Relaxed structures: Y2Sc4Sn3O2

In Y2Sc4Sn3O2, one Sn atom in 9 (8-fold site) was replaced by Ge or As. All runs used one cell of 33 atoms, in which the atoms and the lattice relaxed.

Ge substituting for Sn (8-fold site) in Y2Sc4Sn3O2 (I4/mmm), 1 in 9, relaxed in r2SCAN:
{"group": "Fmmm", "cell": {"a": 6.185, "b": 18.56, "c": 23.943}, "sites": [["Ge", "4a", 0, 0, 0], ["O", "8i", 0, 0, 0.4099], ["O", "16m", 0, 0.1659, 0.0913], ["Sc", "16j", 0.25, 0.25, 0.0818], ["Sc", "32p", 0.2461, 0.0817, 0.0784], ["Sn", "8h", 0, 0.1676, 0.5], ["Sn", "8i", 0, 0, 0.1733], ["Sn", "16m", 0, 0.1663, 0.3264], ["Y", "8i", 0, 0, 0.3085], ["Y", "16m", 0, 0.1659, 0.1921]]}

Ge substituting for Sn (8-fold site) in Y2Sc4Sn3O2 (I4/mmm), 1 in 9, relaxed in PBEsol (doubtful: it relaxed to a cell whose proportions differ from the given one's by over 8%):
{"group": "Fmmm", "cell": {"a": 6.123, "b": 18.373, "c": 23.707}, "sites": [["Ge", "4a", 0, 0, 0], ["O", "8i", 0, 0, 0.4098], ["O", "16m", 0, 0.166, 0.0914], ["Sc", "16j", 0.25, 0.25, 0.0821], ["Sc", "32p", 0.2461, 0.0817, 0.0788], ["Sn", "8h", 0, 0.1678, 0.5], ["Sn", "8i", 0, 0, 0.1734], ["Sn", "16m", 0, 0.1663, 0.3264], ["Y", "8i", 0, 0, 0.3081], ["Y", "16m", 0, 0.166, 0.1926]]}

As substituting for Sn (8-fold site) in Y2Sc4Sn3O2 (I4/mmm), 1 in 9, relaxed in r2SCAN:
{"group": "Fmmm", "cell": {"a": 6.176, "b": 18.533, "c": 23.953}, "sites": [["As", "4a", 0, 0, 0], ["O", "8i", 0, 0, 0.4108], ["O", "16m", 0, 0.1658, 0.091], ["Sc", "16j", 0.25, 0.25, 0.0816], ["Sc", "32p", 0.2473, 0.082, 0.0791], ["Sn", "8h", 0, 0.1672, 0.5], ["Sn", "8i", 0, 0, 0.1731], ["Sn", "16m", 0, 0.1662, 0.3266], ["Y", "8i", 0, 0, 0.3078], ["Y", "16m", 0, 0.166, 0.1925]]}

As substituting for Sn (8-fold site) in Y2Sc4Sn3O2 (I4/mmm), 1 in 9, relaxed in PBEsol (doubtful: it relaxed to a cell whose proportions differ from the given one's by over 8%):
{"group": "Fmmm", "cell": {"a": 6.113, "b": 18.343, "c": 23.721}, "sites": [["As", "4a", 0, 0, 0], ["O", "8i", 0, 0, 0.4106], ["O", "16m", 0, 0.1658, 0.0911], ["Sc", "16j", 0.25, 0.25, 0.082], ["Sc", "32p", 0.247, 0.0819, 0.0792], ["Sn", "8h", 0, 0.1675, 0.5], ["Sn", "8i", 0, 0, 0.1732], ["Sn", "16m", 0, 0.1661, 0.3266], ["Y", "8i", 0, 0, 0.3075], ["Y", "16m", 0, 0.1661, 0.1929]]}
